Relaxed structures: AuAgSn3

Shear strain was applied to AuAgSn3 between [001] and [010]. The strain is the decrease of the right angle between them, in hundredths of a radian. Indices refer to the conventional cell of the ordered crystal (C2). Only the atoms relaxed in the strained cells.

AuAgSn3 (C2), +1.2% shear strain between [001] and [010], relaxed in PBEsol (VASP):
10
Lattice="0.3203 5.9225 3.1698 0.2502 -5.9193 3.1694 6.3075 0.0384 0.0365" pbc="T T T"
Sn 4.289 -1.709 1.108
Ag 2.081 1.589 1.149
Sn 4.992 1.838 1.697
Sn 1.29 -1.209 2.081
Au 0.25 -5.903 3.176
Au 3.438 0.098 3.193
Sn 5.602 -1.19 4.305
Sn 1.858 1.82 4.678
Ag 4.809 1.603 5.203
Sn 2.597 -1.718 5.27

AuAgSn3 (C2), +2.4% shear strain between [001] and [010], relaxed in PBEsol (VASP):
10
Lattice="0.3553 5.9242 3.17 0.2151 -5.9177 3.1692 6.3075 0.0767 0.0365" pbc="T T T"
Au 0.001 0.017 0.012
Sn 4.294 -1.684 1.11
Ag 2.088 1.604 1.137
Sn 4.985 1.868 1.699
Sn 1.297 -1.198 2.085
Au 3.437 0.121 3.198
Sn 5.608 -1.16 4.309
Sn 1.842 1.832 4.674
Ag 4.809 1.628 5.198
Sn 2.6 -1.701 5.27

AuAgSn3 (C2), +3.6% shear strain between [001] and [010], relaxed in PBEsol (VASP):
10
Lattice="0.3904 5.9258 3.1702 0.1801 -5.916 3.169 6.3075 0.1151 0.0365" pbc="T T T"
Au 0.002 0.017 0.016
Sn 4.301 -1.658 1.111
Ag 2.093 1.62 1.126
Sn 4.978 1.896 1.702
Sn 1.305 -1.188 2.088
Au 3.436 0.143 3.202
Sn 5.613 -1.132 4.313
Sn 1.827 1.844 4.671
Ag 4.81 1.654 5.193
Sn 2.604 -1.683 5.27
